Relaxed structures: Co2V2O7

Films of Co2V2O7 with (010) faces were cut to different thicknesses. Each has the bulk's composition, and bare surfaces. Indices refer to the conventional cell of the ordered crystal (C2/m). The in-plane lattice was held at the bulk's, and all atoms relaxed.

Co2V2O7 (C2/m), spin-polarized, relaxed in r2SCAN+rVV10:
{"group": "C2/m", "cell": {"a": 6.313, "b": 8.391, "c": 4.941, "beta": 101.74}, "sites": [["Co", "4g", 0, 0.3121, 0], ["O", "2c", 0, 0, 0.5], ["O", "4i", 0.0787, 0.5, 0.271], ["O", "8j", 0.2349, 0.1722, 0.2138], ["V", "4i", 0.249, 0, 0.4015]]}

The (010) surface of Co2V2O7 (C2/m), 4.2 Å film, spin-polarized, relaxed in HSE06:
11
Lattice="4.9334 -0.0939 0 -1.3323 6.335 0 0 0 16.0974" pbc="T T F"
Co 0 0 6.685
O 3.644 1.427 6.659
O -0.043 4.814 6.659
O 1.292 0.644 8.049
V 2.728 1.625 8.049
O 1.801 3.121 8.049
V 0.873 4.616 8.049
O 2.309 5.597 8.049
Co 0 0 9.412
O 3.644 1.427 9.438
O -0.043 4.814 9.438

The (010) surface of Co2V2O7 (C2/m), 4.2 Å film, spin-polarized, relaxed in PBEsol:
11
Lattice="4.9434 0.0002 0 -1.2193 6.0253 0 0 0 16.0974" pbc="T T F"
O 3.791 1.494 6.623
O -0.067 4.532 6.623
Co 0 0 6.815
O 1.361 0.573 8.049
V 2.867 1.575 8.049
O 1.862 3.013 8.049
V 0.857 4.45 8.049
O 2.363 5.453 8.049
Co 0 0 9.282
O 3.791 1.494 9.474
O -0.067 4.532 9.474

The (010) surface of Co2V2O7 (C2/m), 4.2 Å film, spin-polarized, relaxed in r2SCAN:
11
Lattice="4.9513 -0.0377 0 -1.2675 6.2058 0 0 0 16.0974" pbc="T T F"
O 3.72 1.462 6.636
O -0.036 4.706 6.636
Co 0 0 6.698
O 1.321 0.602 8.049
V 2.79 1.594 8.049
O 1.842 3.084 8.049
V 0.894 4.574 8.049
O 2.363 5.566 8.049
Co 0 0 9.399
O 3.72 1.462 9.462
O -0.036 4.706 9.462

The (010) surface of Co2V2O7 (C2/m), 4.2 Å film, spin-polarized, relaxed in r2SCAN+rVV10:
11
Lattice="4.9415 -0.0269 0 -1.2513 6.1879 0 0 0 16.0974" pbc="T T F"
O 3.719 1.472 6.633
O -0.029 4.689 6.633
Co 0 0 6.696
O 1.32 0.597 8.049
V 2.79 1.591 8.049
O 1.845 3.08 8.049
V 0.9 4.57 8.049
O 2.37 5.564 8.049
Co 0 0 9.401
O 3.719 1.472 9.464
O -0.029 4.689 9.464

The (010) surface of Co2V2O7 (C2/m), 8.5 Å film, spin-polarized, relaxed in r2SCAN+rVV10:
22
Lattice="4.9415 -0.0269 0 -1.2513 6.1879 0 0 0 20.3251" pbc="T T F"
O 3.601 1.276 6.51
O 0.089 4.885 6.51
Co 0 0 6.763
O 1.845 3.08 7.545
V 2.692 1.594 7.91
V 0.998 4.567 7.91
O 1.27 0.602 8.214
O 2.421 5.559 8.214
O 3.64 1.807 9.298
O 0.051 4.354 9.298
Co 0 0 9.655
Co -0.626 3.094 10.67
O 0.676 1.26 11.027
O 3.014 4.901 11.027
O 3.046 2.465 12.111
O 0.644 3.696 12.111
V 1.624 1.473 12.415
V 2.066 4.688 12.415
O 2.471 -0.013 12.78
Co -0.626 3.094 13.562
O 0.715 1.791 13.815
O 2.976 4.37 13.815

The (010) surface of Co2V2O7 (C2/m), 12.7 Å film, spin-polarized, relaxed in PBEsol:
33
Lattice="4.9434 0.0002 0 -1.2193 6.0253 0 0 0 24.5529" pbc="T T F"
O 3.675 1.274 6.502
O 0.049 4.751 6.502
Co 0 0 6.93
O 1.862 3.013 7.514
V 2.748 1.564 7.906
V 0.976 4.462 7.906
O 1.295 0.576 8.235
O 2.429 5.449 8.235
O 3.623 1.819 9.347
O 0.101 4.207 9.347
Co 0 0 9.59
Co -0.61 3.013 10.714
O 0.631 1.354 10.86
O 3.093 4.671 10.86
O 2.472 0 12.276
V 1.593 1.504 12.276
O 3.059 2.555 12.276
O 0.665 3.47 12.276
V 2.131 4.522 12.276
O 0.631 1.354 13.693
O 3.093 4.671 13.693
Co -0.61 3.013 13.839
Co 0 0 14.963
O 3.623 1.819 15.206
O 0.101 4.207 15.206
O 1.295 0.576 16.318
O 2.429 5.449 16.318
V 2.748 1.564 16.647
V 0.976 4.462 16.647
O 1.862 3.013 17.038
Co 0 0 17.623
O 3.675 1.274 18.051
O 0.049 4.751 18.051

The (010) surface of Co2V2O7 (C2/m), 12.7 Å film, spin-polarized, relaxed in r2SCAN:
33
Lattice="4.9513 -0.0377 0 -1.2675 6.2058 0 0 0 24.5529" pbc="T T F"
O 3.62 1.278 6.497
O 0.064 4.89 6.497
Co 0 0 6.722
O 1.842 3.084 7.47
V 2.683 1.606 7.878
V 1.001 4.562 7.878
O 1.265 0.608 8.174
O 2.419 5.56 8.174
O 3.577 1.823 9.296
O 0.107 4.345 9.296
Co 0 0 9.604
Co -0.634 3.103 10.685
O 0.66 1.4 10.872
O 3.024 4.768 10.872
O 2.476 -0.019 12.276
V 1.62 1.507 12.276
O 3.033 2.582 12.276
O 0.651 3.586 12.276
V 2.063 4.661 12.276
O 0.66 1.4 13.681
O 3.024 4.768 13.681
Co -0.634 3.103 13.867
Co 0 0 14.949
O 3.577 1.823 15.257
O 0.107 4.345 15.257
O 1.265 0.608 16.379
O 2.419 5.56 16.379
V 2.683 1.606 16.675
V 1.001 4.562 16.675
O 1.842 3.084 17.083
Co 0 0 17.831
O 3.62 1.278 18.056
O 0.064 4.89 18.056

The (010) surface of Co2V2O7 (C2/m), 12.7 Å film, spin-polarized, relaxed in r2SCAN+rVV10:
33
Lattice="4.9415 -0.0269 0 -1.2513 6.1879 0 0 0 24.5529" pbc="T T F"
O 3.618 1.292 6.509
O 0.072 4.869 6.509
Co 0 0 6.732
O 1.845 3.08 7.504
V 2.685 1.6 7.898
V 1.005 4.561 7.898
O 1.264 0.601 8.184
O 2.427 5.56 8.184
O 3.579 1.816 9.317
O 0.111 4.345 9.317
Co 0 0 9.615
Co -0.626 3.094 10.691
O 0.665 1.401 10.87
O 3.025 4.76 10.87
O 2.471 -0.013 12.276
V 1.621 1.513 12.276
O 3.036 2.585 12.276
O 0.654 3.576 12.276
V 2.069 4.648 12.276
O 0.665 1.401 13.682
O 3.025 4.76 13.682
Co -0.626 3.094 13.862
Co 0 0 14.938
O 3.579 1.816 15.236
O 0.111 4.345 15.236
O 1.264 0.601 16.369
O 2.427 5.56 16.369
V 2.685 1.6 16.655
V 1.005 4.561 16.655
O 1.845 3.08 17.049
Co 0 0 17.821
O 3.618 1.292 18.044
O 0.072 4.869 18.044
